Relaxed structures: WMoO6

One point defect at a time was put into WMoO6: O vacancy (next to 1 Mo); O vacancy (next to 1 W); W-on-Mo antisite. The perfect cell has 32 atoms. Its lattice was held, and the atoms relaxed.

A neutral O vacancy (next to 1 Mo) in WMoO6 (P4/nmm), 32-atom cell, spin-polarized, relaxed in PBEsol:
{"group": "I4mm", "cell": {"a": 7.478, "c": 15.953}, "sites": [["Mo", "2a", 0, 0, 0.3942], ["Mo", "2a", 0, 0, 0.8607], ["Mo", "4b", 0, 0.5, 0.1399], ["O", "2a", 0, 0, 0.5027], ["O", "2a", 0, 0, 0.746], ["O", "2a", 0, 0, 0.9907], ["O", "4b", 0, 0.5, 0.2495], ["O", "4b", 0, 0.5, 0.4978], ["O", "8d", 0, 0.2452, 0.371], ["O", "8d", 0, 0.2456, 0.1254], ["O", "8d", 0, 0.2504, 0.8716], ["O", "8d", 0, 0.2506, 0.6271], ["W", "2a", 0, 0, 0.0993], ["W", "2a", 0, 0, 0.6295], ["W", "4b", 0, 0.5, 0.3871]]}

A neutral O vacancy (next to 1 W) in WMoO6 (P4/nmm), 32-atom cell, spin-polarized, relaxed in PBEsol:
{"group": "I4mm", "cell": {"a": 7.478, "c": 15.953}, "sites": [["Mo", "2a", 0, 0, 0.3794], ["Mo", "2a", 0, 0, 0.8491], ["Mo", "4b", 0, 0.5, 0.1376], ["O", "2a", 0, 0, 0.253], ["O", "2a", 0, 0, 0.4967], ["O", "2a", 0, 0, 0.7412], ["O", "4b", 0, 0.5, 0.2477], ["O", "4b", 0, 0.5, 0.4998], ["O", "8d", 0, 0.2457, 0.1205], ["O", "8d", 0, 0.246, 0.8738], ["O", "8d", 0, 0.2499, 0.377], ["O", "8d", 0, 0.2504, 0.6233], ["W", "2a", 0, 0, 0.144], ["W", "2a", 0, 0, 0.6111], ["W", "4b", 0, 0.5, 0.3895]]}

A neutral W-on-Mo antisite in WMoO6 (P4/nmm), 32-atom cell, relaxed in PBEsol:
{"group": "I4mm", "cell": {"a": 7.478, "c": 15.953}, "sites": [["Mo", "2a", 0, 0, 0.3564], ["Mo", "4b", 0, 0.5, 0.1436], ["O", "2a", 0, 0, 0.2483], ["O", "2a", 0, 0, 0.4984], ["O", "2a", 0, 0, 0.7475], ["O", "2a", 0, 0, 0.9971], ["O", "4b", 0, 0.5, 0.0022], ["O", "4b", 0, 0.5, 0.2516], ["O", "8d", 0, 0.2497, 0.3744], ["O", "8d", 0, 0.25, 0.1255], ["O", "8d", 0, 0.2501, 0.8745], ["O", "8d", 0, 0.2508, 0.6256], ["W", "2a", 0, 0, 0.1066], ["W", "2a", 0, 0, 0.6075], ["W", "2a", 0, 0, 0.857], ["W", "4b", 0, 0.5, 0.3933]]}
